Relaxed structures: KRbAg2O4

Hydrostatic pressure was applied to KRbAg2O4. The atoms and the lattice relaxed at each pressure.

KRbAg2O4 (Amm2), relaxed in AM05 (SIESTA):
{"group": "Amm2", "cell": {"a": 5.963, "b": 4.48, "c": 12.158}, "sites": [["Ag", "2a", 0, 0, 0.5037], ["Ag", "2b", 0.5, 0, 0.4963], ["K", "2b", 0.5, 0, 0.2018], ["O", "4c", 0.2442, 0, 0.3884], ["O", "4c", 0.2582, 0, 0.6115], ["Rb", "2a", 0, 0, 0.7983]]}

KRbAg2O4 (Amm2), at 2.5 GPa, relaxed in r2SCAN (our DFT code):
{"group": "Amm2", "cell": {"a": 5.919, "b": 3.876, "c": 12.444}, "sites": [["Ag", "2a", 0, 0, 0.503], ["Ag", "2b", 0.5, 0, 0.4975], ["K", "2b", 0.5, 0, 0.2134], ["O", "4c", 0.2464, 0, 0.3928], ["O", "4c", 0.2572, 0, 0.6077], ["Rb", "2a", 0, 0, 0.785]]}

KRbAg2O4 (Amm2), at 2.5 GPa, relaxed in PBEsol (our DFT code):
{"group": "Amm2", "cell": {"a": 5.896, "b": 3.958, "c": 12.234}, "sites": [["Ag", "2a", 0, 0, 0.5033], ["Ag", "2b", 0.5, 0, 0.4971], ["K", "2b", 0.5, 0, 0.2114], ["O", "4c", 0.2456, 0, 0.3914], ["O", "4c", 0.2575, 0, 0.6091], ["Rb", "2a", 0, 0, 0.7873]]}

KRbAg2O4 (Amm2), at 2.5 GPa, relaxed in AM05 (SIESTA):
{"group": "Amm2", "cell": {"a": 5.937, "b": 4.073, "c": 12.21}, "sites": [["Ag", "2a", 0, 0, 0.504], ["Ag", "2b", 0.5, 0, 0.4964], ["K", "2b", 0.5, 0, 0.2079], ["O", "4c", 0.2444, 0, 0.3895], ["O", "4c", 0.2587, 0, 0.611], ["Rb", "2a", 0, 0, 0.7907]]}

KRbAg2O4 (Amm2), at 5 GPa, relaxed in r2SCAN (our DFT code):
{"group": "Amm2", "cell": {"a": 5.912, "b": 3.56, "c": 12.495}, "sites": [["Ag", "2a", 0, 0, 0.5029], ["Ag", "2b", 0.5, 0, 0.4977], ["K", "2b", 0.5, 0, 0.2194], ["O", "4c", 0.2472, 0, 0.3938], ["O", "4c", 0.2569, 0, 0.6069], ["Rb", "2a", 0, 0, 0.7787]]}

KRbAg2O4 (Amm2), at 5 GPa, relaxed in PBEsol (our DFT code):
{"group": "Amm2", "cell": {"a": 5.894, "b": 3.595, "c": 12.317}, "sites": [["Ag", "2a", 0, 0, 0.5031], ["Ag", "2b", 0.5, 0, 0.4974], ["K", "2b", 0.5, 0, 0.218], ["O", "4c", 0.2465, 0, 0.3928], ["O", "4c", 0.2572, 0, 0.6079], ["Rb", "2a", 0, 0, 0.7801]]}

KRbAg2O4 (Amm2), at 5 GPa, relaxed in AM05 (SIESTA):
{"group": "Amm2", "cell": {"a": 5.935, "b": 3.674, "c": 12.331}, "sites": [["Ag", "2a", 0, 0, 0.5039], ["Ag", "2b", 0.5, 0, 0.4967], ["K", "2b", 0.5, 0, 0.2159], ["O", "4c", 0.2453, 0, 0.3912], ["O", "4c", 0.2584, 0, 0.6095], ["Rb", "2a", 0, 0, 0.7821]]}

KRbAg2O4 (Amm2), at 7.5 GPa, relaxed in r2SCAN (our DFT code):
{"group": "Amm2", "cell": {"a": 5.9, "b": 3.376, "c": 12.482}, "sites": [["Ag", "2a", 0, 0, 0.5028], ["Ag", "2b", 0.5, 0, 0.4979], ["K", "2b", 0.5, 0, 0.2228], ["O", "4c", 0.2478, 0, 0.394], ["O", "4c", 0.2568, 0, 0.6067], ["Rb", "2a", 0, 0, 0.7753]]}

KRbAg2O4 (Amm2), at 7.5 GPa, relaxed in PBEsol (our DFT code):
{"group": "Amm2", "cell": {"a": 5.888, "b": 3.385, "c": 12.317}, "sites": [["Ag", "2a", 0, 0, 0.503], ["Ag", "2b", 0.5, 0, 0.4977], ["K", "2b", 0.5, 0, 0.2219], ["O", "4c", 0.247, 0, 0.3932], ["O", "4c", 0.2568, 0, 0.6074], ["Rb", "2a", 0, 0, 0.7761]]}

KRbAg2O4 (Amm2), at 7.5 GPa, relaxed in AM05 (SIESTA):
{"group": "Amm2", "cell": {"a": 5.928, "b": 3.445, "c": 12.35}, "sites": [["Ag", "2a", 0, 0, 0.5037], ["Ag", "2b", 0.5, 0, 0.497], ["K", "2b", 0.5, 0, 0.2205], ["O", "4c", 0.2458, 0, 0.3918], ["O", "4c", 0.2582, 0, 0.6089], ["Rb", "2a", 0, 0, 0.7775]]}

KRbAg2O4 (Amm2), at 10 GPa, relaxed in r2SCAN (our DFT code):
{"group": "Amm2", "cell": {"a": 5.887, "b": 3.257, "c": 12.447}, "sites": [["Ag", "2a", 0, 0, 0.5027], ["Ag", "2b", 0.5, 0, 0.4979], ["K", "2b", 0.5, 0, 0.225], ["O", "4c", 0.2479, 0, 0.394], ["O", "4c", 0.2566, 0, 0.6067], ["Rb", "2a", 0, 0, 0.7731]]}

KRbAg2O4 (Amm2), at 10 GPa, relaxed in PBEsol (our DFT code):
{"group": "Amm2", "cell": {"a": 5.876, "b": 3.252, "c": 12.291}, "sites": [["Ag", "2a", 0, 0, 0.5029], ["Ag", "2b", 0.5, 0, 0.4976], ["K", "2b", 0.5, 0, 0.2247], ["O", "4c", 0.2473, 0, 0.3932], ["O", "4c", 0.257, 0, 0.6075], ["Rb", "2a", 0, 0, 0.7735]]}

KRbAg2O4 (Amm2), at 10 GPa, relaxed in AM05 (SIESTA):
{"group": "Amm2", "cell": {"a": 5.919, "b": 3.29, "c": 12.335}, "sites": [["Ag", "2a", 0, 0, 0.5035], ["Ag", "2b", 0.5, 0, 0.4971], ["K", "2b", 0.5, 0, 0.2235], ["O", "4c", 0.2463, 0, 0.392], ["O", "4c", 0.258, 0, 0.6086], ["Rb", "2a", 0, 0, 0.7745]]}
